Relaxed structures: YMn2B2

In YMn2B2, one B atom in 10 was replaced by C, Al or Ga. All runs used one cell of 25 atoms, in which the atoms and the lattice relaxed.

YMn2B2 (I4/mmm), spin-polarized, relaxed in r2SCAN:
{"group": "I4/mmm", "cell": {"a": 3.59, "c": 9.967}, "sites": [["B", "4e", 0, 0, 0.3576], ["Mn", "4d", 0, 0.5, 0.25], ["Y", "2a", 0, 0, 0]]}

YMn2B2 (I4/mmm), spin-polarized, relaxed in r2SCAN+rVV10:
{"group": "I4/mmm", "cell": {"a": 3.58, "c": 9.914}, "sites": [["B", "4e", 0, 0, 0.3591], ["Mn", "4d", 0, 0.5, 0.25], ["Y", "2a", 0, 0, 0]]}

YMn2B2 (I4/mmm), spin-polarized, relaxed in HSE06:
{"group": "I4/mmm", "cell": {"a": 3.623, "c": 9.98}, "sites": [["B", "4e", 0, 0, 0.364], ["Mn", "4d", 0, 0.5, 0.25], ["Y", "2a", 0, 0, 0]]}

C substituting for B in YMn2B2 (I4/mmm), 1 in 10, spin-polarized, relaxed in r2SCAN:
{"group": "I4", "cell": {"a": 7.989, "c": 9.962}, "sites": [["B", "2a", 0, 0, 0.5483], ["B", "8c", 0.0993, 0.7004, 0.0604], ["B", "8c", 0.101, 0.6983, 0.3387], ["C", "2a", 0, 0, 0.8624], ["Mn", "4b", 0, 0.5, 0.4496], ["Mn", "8c", 0.099, 0.1987, 0.9508], ["Mn", "8c", 0.1016, 0.202, 0.4479], ["Y", "2a", 0, 0, 0.2025], ["Y", "8c", 0.0998, 0.7009, 0.6991]]}

C substituting for B in YMn2B2 (I4/mmm), 1 in 10, spin-polarized, relaxed in PBEsol:
{"group": "I4", "cell": {"a": 7.737, "c": 9.607}, "sites": [["B", "2a", 0, 0, 0.5368], ["B", "8c", 0.0995, 0.6994, 0.0859], ["B", "8c", 0.1006, 0.6986, 0.3137], ["C", "2a", 0, 0, 0.872], ["Mn", "4b", 0, 0.5, 0.4496], ["Mn", "8c", 0.0995, 0.2075, 0.9537], ["Mn", "8c", 0.102, 0.2118, 0.4448], ["Y", "2a", 0, 0, 0.2019], ["Y", "8c", 0.0981, 0.706, 0.6995]]}

C substituting for B in YMn2B2 (I4/mmm), 1 in 10, spin-polarized, relaxed in r2SCAN+rVV10:
{"group": "I4", "cell": {"a": 7.967, "c": 9.913}, "sites": [["B", "2a", 0, 0, 0.5489], ["B", "8c", 0.0993, 0.7004, 0.0621], ["B", "8c", 0.1009, 0.6983, 0.3371], ["C", "2a", 0, 0, 0.8611], ["Mn", "4b", 0, 0.5, 0.4496], ["Mn", "8c", 0.099, 0.1989, 0.9509], ["Mn", "8c", 0.1016, 0.2021, 0.4478], ["Y", "2a", 0, 0, 0.2025], ["Y", "8c", 0.0995, 0.7014, 0.6992]]}

Al substituting for B in YMn2B2 (I4/mmm), 1 in 10, spin-polarized, relaxed in r2SCAN:
{"group": "I4", "cell": {"a": 8.156, "c": 10.027}, "sites": [["Al", "2a", 0, 0, 0.7951], ["B", "2a", 0, 0, 0.5705], ["B", "8c", 0.0994, 0.7024, 0.3496], ["B", "8c", 0.1002, 0.6996, 0.0544], ["Mn", "4b", 0, 0.5, 0.4504], ["Mn", "8c", 0.0982, 0.1977, 0.4547], ["Mn", "8c", 0.1026, 0.2031, 0.9516], ["Y", "2a", 0, 0, 0.1982], ["Y", "8c", 0.1083, 0.6833, 0.6985]]}

Al substituting for B in YMn2B2 (I4/mmm), 1 in 10, spin-polarized, relaxed in PBEsol:
{"group": "I4", "cell": {"a": 7.853, "c": 9.934}, "sites": [["Al", "2a", 0, 0, 0.8031], ["B", "2a", 0, 0, 0.5746], ["B", "8c", 0.1011, 0.7018, 0.3363], ["B", "8c", 0.102, 0.6978, 0.0653], ["Mn", "4b", 0, 0.5, 0.4499], ["Mn", "8c", 0.0966, 0.1985, 0.4514], ["Mn", "8c", 0.1049, 0.208, 0.9552], ["Y", "2a", 0, 0, 0.1983], ["Y", "8c", 0.1071, 0.6851, 0.6978]]}

Al substituting for B in YMn2B2 (I4/mmm), 1 in 10, spin-polarized, relaxed in r2SCAN+rVV10:
{"group": "I4", "cell": {"a": 8.133, "c": 9.984}, "sites": [["Al", "2a", 0, 0, 0.7952], ["B", "2a", 0, 0, 0.5704], ["B", "8c", 0.0996, 0.7023, 0.3481], ["B", "8c", 0.1004, 0.6995, 0.0558], ["Mn", "4b", 0, 0.5, 0.4504], ["Mn", "8c", 0.0982, 0.1979, 0.4544], ["Mn", "8c", 0.1026, 0.2031, 0.9519], ["Y", "2a", 0, 0, 0.1983], ["Y", "8c", 0.1081, 0.6835, 0.6985]]}

Ga substituting for B in YMn2B2 (I4/mmm), 1 in 10, spin-polarized, relaxed in r2SCAN:
{"group": "I4", "cell": {"a": 8.138, "c": 10.044}, "sites": [["B", "2a", 0, 0, 0.5691], ["B", "8c", 0.0991, 0.7021, 0.3492], ["B", "8c", 0.1006, 0.6993, 0.0551], ["Ga", "2a", 0, 0, 0.7944], ["Mn", "4b", 0, 0.5, 0.4504], ["Mn", "8c", 0.0985, 0.1978, 0.4541], ["Mn", "8c", 0.102, 0.2026, 0.9521], ["Y", "2a", 0, 0, 0.1996], ["Y", "8c", 0.1071, 0.6855, 0.6985]]}

Ga substituting for B in YMn2B2 (I4/mmm), 1 in 10, spin-polarized, relaxed in PBEsol:
{"group": "I4", "cell": {"a": 7.839, "c": 9.941}, "sites": [["B", "2a", 0, 0, 0.5723], ["B", "8c", 0.1006, 0.7014, 0.3366], ["B", "8c", 0.102, 0.6985, 0.0661], ["Ga", "2a", 0, 0, 0.7989], ["Mn", "4b", 0, 0.5, 0.4505], ["Mn", "8c", 0.0976, 0.1989, 0.4514], ["Mn", "8c", 0.1037, 0.2063, 0.9548], ["Y", "2a", 0, 0, 0.1993], ["Y", "8c", 0.1066, 0.6863, 0.6982]]}

Ga substituting for B in YMn2B2 (I4/mmm), 1 in 10, spin-polarized, relaxed in r2SCAN+rVV10:
{"group": "I4", "cell": {"a": 8.115, "c": 9.999}, "sites": [["B", "2a", 0, 0, 0.5692], ["B", "8c", 0.0993, 0.702, 0.3477], ["B", "8c", 0.1007, 0.6992, 0.0565], ["Ga", "2a", 0, 0, 0.7945], ["Mn", "4b", 0, 0.5, 0.4504], ["Mn", "8c", 0.0985, 0.198, 0.4539], ["Mn", "8c", 0.102, 0.2028, 0.9523], ["Y", "2a", 0, 0, 0.1997], ["Y", "8c", 0.107, 0.6856, 0.6986]]}
